Computed properties of InB7N8 (Amm2)

This crystal was built from AlB7N8 (Amm2; itself made from BN by substitution) by replacing Al by In.

We optimised the atoms and lattice with plane-wave rev-vdW-DF2 in VASP, keeping the symmetry. We then ran the hybrid HSE06@PBE (GPAW) on the result.

Computing times, on virtual CPUs of a shared server
Method | k-points | One run
rev-vdW-DF2 (VASP) | 12×4×4 | not given
HSE06@PBE (GPAW) | 7×3×3 | 8.2 min on 4 CPUs
One run is the wall time to compute the 16-atom cell from scratch, at fixed geometry with those k-points, plus any analysis of its bands, orbitals and charges, which differs between methods.

A machine-learned potential finds that this structure, once disturbed, distorts and gains at least 169 meV per atom. In rev-vdW-DF2, the conduction edge lies off the points of symmetry and was only roughly located, which at times puts the electron mass 10% or more off.

The crystal is orthorhombic, Amm2 (No. 38), with a = 2.596 Å, b = 12.818 Å, c = 9.373 Å. Its sites are B 2a (0, 0, 0.961), 4e (1/2, 0.2492, 0.090), 2b (1/2, 0, 0.743), 4d (0, 0.2496, 0.341), 2a (0, 0, 0.525); N 2b (1/2, 0, 0.027), 4e (1/2, 0.2506, 0.424), 2a (0, 0, 0.812), 4d (0, 0.2469, 0.174), 2b (1/2, 0, 0.596), 2a (0, 0, 0.381); In 2b (1/2, 0, 0.232). In has 3 N at 1.90 to 1.92 Å; B has 3 N at 1.35 to 1.57 Å.

Property | Method and value
Band gap (eV) | rev-vdW-DF2 gives 0.92, HSE06@PBE gives 2.30
Formation energy (eV/atom) | rev-vdW-DF2 gives −0.831
Volume per atom (Å³) | rev-vdW-DF2 gives 9.75
Harmonic-mean electron mass (m_e) | rev-vdW-DF2 gives 0.895

In rev-vdW-DF2 the gap is direct; the valence edge is mainly N p; the conduction edge is mainly B p, N p and In p. The tight-binding model GFN1-xTB has no result, as it relaxes the crystal to another structure.